Relaxed structures: CaTi2Ir3

One point defect at a time was put into CaTi2Ir3: Ca vacancy; Ca interstitial; Ir interstitial. The perfect cell has 54 atoms. Its lattice was held, and the atoms relaxed.

A neutral Ca vacancy in CaTi2Ir3 (P4/mmm), 54-atom cell, relaxed in r2SCAN:
{"group": "P4/mmm", "cell": {"a": 9.184, "c": 10.594}, "sites": [["Ca", "4j", 0.3342, 0.3342, 0], ["Ca", "4l", 0, 0.3055, 0], ["Ir", "1d", 0.5, 0.5, 0.5], ["Ir", "2h", 0.5, 0.5, 0.2104], ["Ir", "4k", 0.1659, 0.1659, 0.5], ["Ir", "4o", 0.1668, 0.5, 0.5], ["Ir", "8r", 0.1684, 0.1684, 0.2151], ["Ir", "8t", 0.1654, 0.5, 0.2097], ["Ti", "2g", 0, 0, 0.342], ["Ti", "8r", 0.3335, 0.3335, 0.341], ["Ti", "8s", 0, 0.3339, 0.3419]]}

A neutral Ca vacancy in CaTi2Ir3 (P4/mmm), 54-atom cell, relaxed in PBEsol:
{"group": "P4/mmm", "cell": {"a": 9.102, "c": 10.552}, "sites": [["Ca", "4j", 0.334, 0.334, 0], ["Ca", "4l", 0, 0.3057, 0], ["Ir", "1d", 0.5, 0.5, 0.5], ["Ir", "2h", 0.5, 0.5, 0.2085], ["Ir", "4k", 0.1662, 0.1662, 0.5], ["Ir", "4o", 0.167, 0.5, 0.5], ["Ir", "8r", 0.1679, 0.1679, 0.2136], ["Ir", "8t", 0.1652, 0.5, 0.2078], ["Ti", "2g", 0, 0, 0.3429], ["Ti", "8r", 0.3335, 0.3335, 0.3407], ["Ti", "8s", 0, 0.334, 0.342]]}

A neutral Ca interstitial in CaTi2Ir3 (P4/mmm), 54-atom cell, relaxed in r2SCAN:
{"group": "Pmm2", "cell": {"a": 9.184, "b": 9.184, "c": 10.594}, "sites": [["Ca", "1c", 0.5, 0, 0.0738], ["Ca", "1d", 0.5, 0.5, 0.0236], ["Ca", "2f", 0.1681, 0.5, 0.9974], ["Ca", "2h", 0.5, 0.2218, 0.9493], ["Ca", "4i", 0.167, 0.1666, 0.0026], ["Ir", "1a", 0, 0, 0.2132], ["Ir", "1a", 0, 0, 0.5055], ["Ir", "1a", 0, 0, 0.793], ["Ir", "2e", 0.3086, 0, 0.2389], ["Ir", "2e", 0.3324, 0, 0.5073], ["Ir", "2e", 0.3368, 0, 0.7913], ["Ir", "2g", 0, 0.3329, 0.2085], ["Ir", "2g", 0, 0.3345, 0.7898], ["Ir", "2g", 0, 0.336, 0.5014], ["Ir", "4i", 0.3275, 0.3407, 0.778], ["Ir", "4i", 0.3318, 0.3342, 0.4975], ["Ir", "4i", 0.3344, 0.3278, 0.2112], ["Ti", "1d", 0.5, 0.5, 0.3386], ["Ti", "1d", 0.5, 0.5, 0.6488], ["Ti", "2f", 0.1624, 0.5, 0.6529], ["Ti", "2f", 0.1667, 0.5, 0.3358], ["Ti", "2h", 0.5, 0.1668, 0.3479], ["Ti", "2h", 0.5, 0.167, 0.6527], ["Ti", "4i", 0.1599, 0.1719, 0.3503], ["Ti", "4i", 0.165, 0.1658, 0.6616]]}

A neutral Ca interstitial in CaTi2Ir3 (P4/mmm), 54-atom cell, relaxed in PBEsol:
{"group": "Pmm2", "cell": {"a": 9.102, "b": 9.102, "c": 10.552}, "sites": [["Ca", "1c", 0.5, 0, 0.0738], ["Ca", "1d", 0.5, 0.5, 0.023], ["Ca", "2f", 0.1685, 0.5, 0.9978], ["Ca", "2h", 0.5, 0.2215, 0.9498], ["Ca", "4i", 0.1676, 0.1664, 0.0023], ["Ir", "1a", 0, 0, 0.2115], ["Ir", "1a", 0, 0, 0.5056], ["Ir", "1a", 0, 0, 0.7946], ["Ir", "2e", 0.3081, 0, 0.2377], ["Ir", "2e", 0.3321, 0, 0.5069], ["Ir", "2e", 0.3368, 0, 0.7921], ["Ir", "2g", 0, 0.3327, 0.2064], ["Ir", "2g", 0, 0.3345, 0.7919], ["Ir", "2g", 0, 0.3363, 0.5016], ["Ir", "4i", 0.3277, 0.3409, 0.7795], ["Ir", "4i", 0.3315, 0.3344, 0.4976], ["Ir", "4i", 0.3343, 0.3276, 0.2097], ["Ti", "1d", 0.5, 0.5, 0.3382], ["Ti", "1d", 0.5, 0.5, 0.648], ["Ti", "2f", 0.1623, 0.5, 0.653], ["Ti", "2f", 0.1664, 0.5, 0.3357], ["Ti", "2h", 0.5, 0.1668, 0.348], ["Ti", "2h", 0.5, 0.1673, 0.6528], ["Ti", "4i", 0.1595, 0.1723, 0.3507], ["Ti", "4i", 0.1649, 0.1658, 0.6614]]}

A neutral Ir interstitial in CaTi2Ir3 (P4/mmm), 54-atom cell, relaxed in r2SCAN:
{"group": "Cmm2", "cell": {"a": 12.988, "b": 12.988, "c": 10.594}, "sites": [["Ca", "2a", 0, 0, 0.9963], ["Ca", "4d", 0.1809, 0.5, 0.0386], ["Ca", "4e", 0, 0.3356, 0.0036], ["Ca", "8f", 0.1648, 0.1683, 0.9954], ["Ir", "2b", 0, 0.5, 0.2126], ["Ir", "2b", 0, 0.5, 0.4904], ["Ir", "4d", 0.0892, 0.5, 0.8201], ["Ir", "4d", 0.1611, 0, 0.2133], ["Ir", "4d", 0.1618, 0, 0.4961], ["Ir", "4d", 0.1709, 0, 0.7867], ["Ir", "4e", 0, 0.1658, 0.2089], ["Ir", "4e", 0, 0.1678, 0.7875], ["Ir", "4e", 0, 0.1686, 0.5002], ["Ir", "8f", 0.1667, 0.3324, 0.4956], ["Ir", "8f", 0.168, 0.3308, 0.2121], ["Ir", "8f", 0.1737, 0.3277, 0.7867], ["Ti", "2a", 0, 0, 0.3435], ["Ti", "2a", 0, 0, 0.6625], ["Ti", "4d", 0.1684, 0.5, 0.3385], ["Ti", "4d", 0.1724, 0.5, 0.6271], ["Ti", "4e", 0, 0.332, 0.3398], ["Ti", "4e", 0, 0.342, 0.6635], ["Ti", "8f", 0.1641, 0.1673, 0.6537], ["Ti", "8f", 0.1651, 0.1666, 0.3407]]}

A neutral Ir interstitial in CaTi2Ir3 (P4/mmm), 54-atom cell, relaxed in PBEsol:
{"group": "Cmm2", "cell": {"a": 12.872, "b": 12.872, "c": 10.552}, "sites": [["Ca", "2a", 0, 0, 0.9953], ["Ca", "4d", 0.1808, 0.5, 0.0394], ["Ca", "4e", 0, 0.3358, 0.0031], ["Ca", "8f", 0.1648, 0.1681, 0.9957], ["Ir", "2b", 0, 0.5, 0.2115], ["Ir", "2b", 0, 0.5, 0.4895], ["Ir", "4d", 0.0901, 0.5, 0.8213], ["Ir", "4d", 0.1608, 0, 0.2117], ["Ir", "4d", 0.1616, 0, 0.4961], ["Ir", "4d", 0.1713, 0, 0.7887], ["Ir", "4e", 0, 0.1658, 0.2068], ["Ir", "4e", 0, 0.1677, 0.789], ["Ir", "4e", 0, 0.1684, 0.5004], ["Ir", "8f", 0.1667, 0.3321, 0.4953], ["Ir", "8f", 0.1681, 0.3306, 0.2106], ["Ir", "8f", 0.1741, 0.3273, 0.7881], ["Ti", "2a", 0, 0, 0.3439], ["Ti", "2a", 0, 0, 0.6628], ["Ti", "4d", 0.1686, 0.5, 0.3385], ["Ti", "4d", 0.1721, 0.5, 0.6265], ["Ti", "4e", 0, 0.3318, 0.3398], ["Ti", "4e", 0, 0.3436, 0.6642], ["Ti", "8f", 0.1638, 0.1672, 0.6532], ["Ti", "8f", 0.1649, 0.1665, 0.3411]]}
